Orthorhombic ZrTiNb2Si4 from first principles

This crystal was built from TiNbSi2 (Pmm2; itself made from TiSi by substitution) by making a 1 + 1 superlattice of Ti and Zr (001) planes (on the ordered crystal's own axes).

We optimised the atoms and lattice with plane-wave PBE in VASP, keeping the symmetry. We then ran r2SCAN (Quantum ESPRESSO) on the result. For comparison we relaxed it with the machine-learned potential PET-MAD-S 1.6.

Computing times, on virtual CPUs of a shared server
Method | k-points | One run
PBE (VASP) | 11×9×5 | not given
r2SCAN (Quantum ESPRESSO) | 11×9×5 | 4.8 min on 8 CPUs
PET-MAD-S 1.6 | n/a | under 1 s on 1 CPU
One run is the wall time to compute the 8-atom cell from scratch, at fixed geometry with those k-points, plus any analysis of its bands, orbitals and charges, which differs between methods.

A machine-learned potential finds that this structure, once disturbed, distorts and gains at least 273 meV per atom. The density of states is a broadened average over interpolated bands, and can be 20% or more from the value at the Fermi level itself.

Formation energy (eV/atom): PBE gives −0.445, PET-MAD-S 1.6 gives −0.413
Volume per atom (Å³): PBE gives 16.15, PET-MAD-S 1.6 gives 16.04
Density of states within 0.4 eV of E_F (states/eV per atom): PBE gives 0.50, r2SCAN gives 0.45

It has no band gap in PBE, and the states at the Fermi level are mainly Nb d and Ti d.

At 0 K, PET-MAD-S 1.6 finds it unstable, with imaginary vibration at the zone centre (down to 134i cm⁻¹).

The crystal is orthorhombic (Pmmm). Its primitive cell in POSCAR format:
ZrTiNb2Si4
1.0
0 -3.6617 0
-4.6595 0 0
0 0 -7.572
Si Zr Ti Nb
4 1 1 2
Direct
0 0.4492 0.7415
0.5 0.9492 0.2571
0.5 0.9492 0.7429
0 0.4492 0.2585
0 0.9492 0
0.5 0.4492 0.5
0.5 0.4492 0
0 0.9492 0.5